Relaxed structures: MoC

Hydrostatic pressure was applied to MoC. The atoms and the lattice relaxed at each pressure.

MoC (P63/mmc), relaxed in SCAN+rVV10 (VASP):
{"group": "P6_3/mmc", "cell": {"a": 2.903, "c": 11.347}, "sites": [["C", "4f", "1/3", "2/3", 0.1268], ["Mo", "2a", 0, 0, 0], ["Mo", "2b", 0, 0, 0.25]]}

MoC (P63/mmc), relaxed in r2SCAN+SOC (our DFT code):
{"group": "P6_3/mmc", "cell": {"a": 2.913, "c": 11.342}, "sites": [["C", "4f", "1/3", "2/3", 0.1268], ["Mo", "2a", 0, 0, 0], ["Mo", "2b", 0, 0, 0.25]]}

MoC (P63/mmc), at 4 GPa, relaxed in r2SCAN (our DFT code):
{"group": "P6_3/mmc", "cell": {"a": 2.901, "c": 11.311}, "sites": [["C", "4f", "1/3", "2/3", 0.1268], ["Mo", "2a", 0, 0, 0], ["Mo", "2b", 0, 0, 0.25]]}

MoC (P63/mmc), at 4 GPa, relaxed in PBEsol (our DFT code):
{"group": "P6_3/mmc", "cell": {"a": 2.879, "c": 11.277}, "sites": [["C", "4f", "1/3", "2/3", 0.1269], ["Mo", "2a", 0, 0, 0], ["Mo", "2b", 0, 0, 0.25]]}

MoC (P63/mmc), at 4 GPa, relaxed in LDA (VASP):
{"group": "P6_3/mmc", "cell": {"a": 2.869, "c": 11.239}, "sites": [["C", "4f", "1/3", "2/3", 0.1269], ["Mo", "2a", 0, 0, 0], ["Mo", "2b", 0, 0, 0.25]]}

MoC (P63/mmc), at 4 GPa, relaxed in SCAN+rVV10 (VASP):
{"group": "P6_3/mmc", "cell": {"a": 2.892, "c": 11.315}, "sites": [["C", "4f", "1/3", "2/3", 0.1268], ["Mo", "2a", 0, 0, 0], ["Mo", "2b", 0, 0, 0.25]]}

MoC (P63/mmc), at 4 GPa, relaxed in r2SCAN+SOC (our DFT code):
{"group": "P6_3/mmc", "cell": {"a": 2.901, "c": 11.311}, "sites": [["C", "4f", "1/3", "2/3", 0.1268], ["Mo", "2a", 0, 0, 0], ["Mo", "2b", 0, 0, 0.25]]}

MoC (P63/mmc), at 4 GPa, relaxed in HSE06 (our DFT code):
{"group": "P6_3/mmc", "cell": {"a": 2.878, "c": 11.252}, "sites": [["C", "4f", "1/3", "2/3", 0.127], ["Mo", "2a", 0, 0, 0], ["Mo", "2b", 0, 0, 0.25]]}

MoC (P63/mmc), at 4 GPa, relaxed in HISS (our DFT code):
{"group": "P6_3/mmc", "cell": {"a": 2.869, "c": 11.205}, "sites": [["C", "4f", "1/3", "2/3", 0.127], ["Mo", "2a", 0, 0, 0], ["Mo", "2b", 0, 0, 0.25]]}

MoC (P63/mmc), at 8 GPa, relaxed in r2SCAN (our DFT code):
{"group": "P6_3/mmc", "cell": {"a": 2.889, "c": 11.281}, "sites": [["C", "4f", "1/3", "2/3", 0.1268], ["Mo", "2a", 0, 0, 0], ["Mo", "2b", 0, 0, 0.25]]}

MoC (P63/mmc), at 8 GPa, relaxed in PBEsol (our DFT code):
{"group": "P6_3/mmc", "cell": {"a": 2.868, "c": 11.248}, "sites": [["C", "4f", "1/3", "2/3", 0.1269], ["Mo", "2a", 0, 0, 0], ["Mo", "2b", 0, 0, 0.25]]}

MoC (P63/mmc), at 8 GPa, relaxed in LDA (VASP):
{"group": "P6_3/mmc", "cell": {"a": 2.858, "c": 11.211}, "sites": [["C", "4f", "1/3", "2/3", 0.1269], ["Mo", "2a", 0, 0, 0], ["Mo", "2b", 0, 0, 0.25]]}

MoC (P63/mmc), at 8 GPa, relaxed in SCAN+rVV10 (VASP):
{"group": "P6_3/mmc", "cell": {"a": 2.881, "c": 11.285}, "sites": [["C", "4f", "1/3", "2/3", 0.1268], ["Mo", "2a", 0, 0, 0], ["Mo", "2b", 0, 0, 0.25]]}

MoC (P63/mmc), at 8 GPa, relaxed in r2SCAN+SOC (our DFT code):
{"group": "P6_3/mmc", "cell": {"a": 2.889, "c": 11.281}, "sites": [["C", "4f", "1/3", "2/3", 0.1268], ["Mo", "2a", 0, 0, 0], ["Mo", "2b", 0, 0, 0.25]]}

MoC (P63/mmc), at 8 GPa, relaxed in HSE06 (our DFT code):
{"group": "P6_3/mmc", "cell": {"a": 2.868, "c": 11.223}, "sites": [["C", "4f", "1/3", "2/3", 0.127], ["Mo", "2a", 0, 0, 0], ["Mo", "2b", 0, 0, 0.25]]}

MoC (P63/mmc), at 8 GPa, relaxed in HISS (our DFT code):
{"group": "P6_3/mmc", "cell": {"a": 2.859, "c": 11.178}, "sites": [["C", "4f", "1/3", "2/3", 0.127], ["Mo", "2a", 0, 0, 0], ["Mo", "2b", 0, 0, 0.25]]}

MoC (P63/mmc), at 12 GPa, relaxed in r2SCAN (our DFT code):
{"group": "P6_3/mmc", "cell": {"a": 2.878, "c": 11.252}, "sites": [["C", "4f", "1/3", "2/3", 0.1268], ["Mo", "2a", 0, 0, 0], ["Mo", "2b", 0, 0, 0.25]]}

MoC (P63/mmc), at 12 GPa, relaxed in PBEsol (our DFT code):
{"group": "P6_3/mmc", "cell": {"a": 2.857, "c": 11.22}, "sites": [["C", "4f", "1/3", "2/3", 0.1269], ["Mo", "2a", 0, 0, 0], ["Mo", "2b", 0, 0, 0.25]]}

MoC (P63/mmc), at 12 GPa, relaxed in LDA (VASP):
{"group": "P6_3/mmc", "cell": {"a": 2.848, "c": 11.184}, "sites": [["C", "4f", "1/3", "2/3", 0.1269], ["Mo", "2a", 0, 0, 0], ["Mo", "2b", 0, 0, 0.25]]}

MoC (P63/mmc), at 12 GPa, relaxed in SCAN+rVV10 (VASP):
{"group": "P6_3/mmc", "cell": {"a": 2.87, "c": 11.255}, "sites": [["C", "4f", "1/3", "2/3", 0.1268], ["Mo", "2a", 0, 0, 0], ["Mo", "2b", 0, 0, 0.25]]}

MoC (P63/mmc), at 12 GPa, relaxed in r2SCAN+SOC (our DFT code):
{"group": "P6_3/mmc", "cell": {"a": 2.878, "c": 11.252}, "sites": [["C", "4f", "1/3", "2/3", 0.1268], ["Mo", "2a", 0, 0, 0], ["Mo", "2b", 0, 0, 0.25]]}

MoC (P63/mmc), at 12 GPa, relaxed in HSE06 (our DFT code):
{"group": "P6_3/mmc", "cell": {"a": 2.858, "c": 11.196}, "sites": [["C", "4f", "1/3", "2/3", 0.127], ["Mo", "2a", 0, 0, 0], ["Mo", "2b", 0, 0, 0.25]]}

MoC (P63/mmc), at 12 GPa, relaxed in HISS (our DFT code):
{"group": "P6_3/mmc", "cell": {"a": 2.849, "c": 11.153}, "sites": [["C", "4f", "1/3", "2/3", 0.127], ["Mo", "2a", 0, 0, 0], ["Mo", "2b", 0, 0, 0.25]]}
